Relaxed structures: Ca2Pd3

Films of Ca2Pd3 were cut with (100) or (101) faces. Each has the bulk's composition, and bare surfaces. The in-plane lattice was held at the bulk's, and all atoms relaxed.

Ca2Pd3 (P4/mbm), relaxed in PBEsol:
{"group": "P4/mbm", "cell": {"a": 6.977, "c": 4.135}, "sites": [["Ca", "4g", 0.1766, 0.6766, 0], ["Pd", "2b", 0, 0, 0.5], ["Pd", "4h", 0.1333, 0.3667, 0.5]]}

The (100) surface of Ca2Pd3 (P4/mbm), 10.5 Å film, relaxed in r2SCAN:
15
Lattice="7.0792 0 0 0 4.1195 0 0 0 22.4406" pbc="T T F"
Ca 5.605 0 6.581
Pd 1.349 2.06 6.702
Pd 3.865 2.06 7.896
Pd 6.491 2.06 8.491
Ca 1.628 0 8.573
Ca 5.085 0 10.111
Pd 2.587 2.06 10.297
Pd 0 2.06 11.22
Pd 4.492 2.06 12.144
Ca 1.994 0 12.33
Ca 5.451 0 13.867
Pd 0.588 2.06 13.949
Pd 3.214 2.06 14.545
Pd 5.731 2.06 15.738
Ca 1.474 0 15.86

The (100) surface of Ca2Pd3 (P4/mbm), 10.5 Å film, relaxed in PBEsol:
15
Lattice="6.9767 0 0 0 4.1351 0 0 0 22.4406" pbc="T T F"
Ca 5.565 0 6.644
Pd 1.405 2.068 6.766
Pd 3.866 2.068 7.949
Pd 6.458 2.068 8.533
Ca 1.647 0 8.601
Ca 5.032 0 10.131
Pd 2.551 2.068 10.297
Pd 0 2.068 11.22
Pd 4.426 2.068 12.144
Ca 1.945 0 12.309
Ca 5.329 0 13.84
Pd 0.519 2.068 13.907
Pd 3.111 2.068 14.491
Pd 5.572 2.068 15.674
Ca 1.411 0 15.797

The (101) surface of Ca2Pd3 (P4/mbm), 10.7 Å film, relaxed in r2SCAN:
30
Lattice="7.0792 0 0 0 8.1903 0 0 0 23.1491" pbc="T T F"
Ca 6.425 0.894 6.948
Pd 1.809 7.091 6.94
Ca 1.083 4.354 7.294
Pd 4.111 7.912 7.935
Ca 4.558 4.835 8.074
Pd 6.589 6.61 8.194
Pd 1.816 1.402 8.305
Pd 4.248 2.158 9.035
Pd 6.807 2.855 9.24
Ca 2.045 6.995 9.728
Pd 2.314 3.905 9.816
Ca 5.561 8.12 10.43
Pd 6.974 5.206 10.58
Pd 4.242 5.595 10.865
Ca 1.592 1.75 11.428
Ca 5.132 3.084 11.721
Pd 0.703 7.429 12.284
Pd 3.434 7.818 12.569
Ca 2.021 4.904 12.719
Pd 5.854 0.928 13.333
Ca 5.584 6.029 13.421
Pd 3.267 1.979 13.909
Pd 0.708 2.676 14.114
Pd 5.355 3.431 14.844
Pd 3.049 6.414 14.955
Ca 1.018 8.189 15.075
Pd 0.571 5.112 15.214
Ca 4.623 0.48 15.855
Ca 2.885 3.939 16.201
Pd 5.349 5.933 16.209

The (101) surface of Ca2Pd3 (P4/mbm), 10.7 Å film, relaxed in PBEsol:
30
Lattice="6.9767 0 0 0 8.1101 0 0 0 23.1491" pbc="T T F"
Ca 6.309 0.692 7.038
Pd 1.67 6.967 7.103
Ca 0.985 4.233 7.277
Ca 4.341 4.7 7.835
Pd 4.017 7.715 8.062
Pd 1.738 1.342 8.409
Pd 6.406 6.283 8.435
Pd 4.196 2.083 9.005
Pd 6.675 2.896 9.265
Pd 2.319 3.832 9.781
Ca 2.041 6.898 9.859
Ca 5.658 8.081 10.454
Pd 4.383 5.523 10.575
Pd 0.064 5.092 10.783
Ca 1.522 1.767 11.457
Ca 5.01 3.02 11.692
Pd 3.552 7.804 12.366
Pd 0.894 7.373 12.574
Ca 2.17 4.815 12.695
Ca 5.529 5.998 13.29
Pd 5.808 0.954 13.368
Pd 3.187 1.89 13.885
Pd 0.708 2.703 14.144
Pd 5.227 3.444 14.74
Pd 2.917 6.613 14.714
Pd 0.529 5.181 15.087
Ca 0.853 0.086 15.314
Ca 4.473 0.553 15.872
Pd 5.159 5.93 16.046
Ca 2.821 4.094 16.111
